Relaxed structures: RuCoSi

The amount of Ni in RuCoSi was varied, by putting it in place of one Ru atom in cells of 27 and 18 atoms. In each cell the atoms and the lattice relaxed.

Ni substituting for Ru in RuCoSi (P-62m), 11.1% Ni, spin-polarized, relaxed in PBEsol (VASP):
{"group": "Amm2", "cell": {"a": 8.183, "b": 11.226, "c": 6.928}, "sites": [["Co", "2b", 0.5, 0, 0.3802], ["Co", "4c", 0.1639, 0, 0.3896], ["Co", "4e", 0.5, 0.1912, 0.8171], ["Co", "8f", 0.1615, 0.1887, 0.8156], ["Ni", "2a", 0, 0, 0.6924], ["Ru", "4c", 0.3355, 0, 0.6964], ["Ru", "4d", 0, 0.1338, 0.157], ["Ru", "8f", 0.3301, 0.1354, 0.1527], ["Si", "2b", 0.5, 0, 0.9806], ["Si", "4c", 0.161, 0, 0.9677], ["Si", "4d", 0, 0.1708, 0.5086], ["Si", "8f", 0.3319, 0.174, 0.5002]]}

Ni substituting for Ru in RuCoSi (P-62m), 16.7% Ni, spin-polarized, relaxed in PBEsol (VASP):
{"group": "Amm2", "cell": {"a": 5.417, "b": 11.158, "c": 6.956}, "sites": [["Co", "4c", 0.2463, 0, 0.3889], ["Co", "8f", 0.2437, 0.1901, 0.8166], ["Ni", "2a", 0, 0, 0.6914], ["Ru", "2b", 0.5, 0, 0.6949], ["Ru", "4d", 0, 0.1323, 0.1571], ["Ru", "4e", 0.5, 0.1324, 0.1532], ["Si", "4c", 0.2429, 0, 0.9657], ["Si", "4d", 0, 0.1715, 0.5087], ["Si", "4e", 0.5, 0.1757, 0.5002]]}
